Computed properties of BaCaZrPbO6 (Cm)

This crystal was modelled from Sr2ZrSnO6 (P21/c) by replacing Sn by Pb, then replacing Sr by Ba, then making a 1 + 1 superlattice of Ba and Ca (001) planes (on the ordered crystal's own axes).

How was it computed?
The geometry is from HSE06 (VASP, 520 eV cutoff) under symmetry constraints. Values from r2SCAN (VASP) and the machine-learned potential SevenNet-l3i5 follow a separate relaxation.

Computing times, on virtual CPUs of a shared Intel Xeon server
Method | k-points | One run
HSE06 (VASP) | 2×2×2 | not given
r2SCAN (VASP) | 5×5×5 | not given
r2SCAN+rVV10 (VASP) | 5×5×5 | not given
TASK (GPAW) | 5×5×5 | 9 min on 4 CPUs
SevenNet-l3i5 | n/a | under 1 s on 1 CPU
One run is the wall time to compute the 10-atom cell from scratch, at fixed geometry with those k-points, plus any analysis of its bands, orbitals and charges, which differs between methods. Semilocal runs correct the energies, forces and stresses of HSE06 (VASP) for a coarse k-mesh, and a single run's time leaves them out.

A machine-learned potential finds that this structure, once disturbed, distorts and gains at least 6 meV per atom. Spin-orbit coupling is left out of the properties listed below, though the crystal holds Pb. The HSE06 k-mesh is coarse, which can put its gap about 0.1 eV off.

Where are the atoms?
The crystal is monoclinic (Cm). Its primitive cell in fractional coordinates:
a, b, c = 5.916, 5.847, 5.857 Å; α, β, γ = 119.99°, 59.67°, 120.39°
O 0.755 0.8209 0.311
O 0.2458 0.1328 0.6413
O 0.6887 0.7235 0.8212
O 0.2798 0.3147 0.2135
O 0.8215 0.3147 0.2135
O 0.2135 0.7235 0.8212
Ca 0.2494 0.7214 0.2226
Ba 0.749 0.2535 0.7554
Zr 0.9992 0.9986 0.0003
Pb 0.4981 0.4963 0.5

What does the calculation predict?
Property | HSE06 | r2SCAN | SevenNet-l3i5
Band gap (eV) | 3.65 | 2.50 | n/a
Formation energy (eV/atom) | −2.584 | −2.769 | −2.451
Volume per atom (Å³) | 14.25 | 14.43 | 14.94
Harmonic-mean electron mass (m_e) | n/a | 0.425 | n/a

In HSE06 the valence edge is mainly O p; the conduction edge is mainly Pb s, O p and Zr d.

What is known of its stability?
At 0 K, SevenNet-l3i5 finds it unstable, with imaginary vibration at the zone centre (down to 66i cm⁻¹).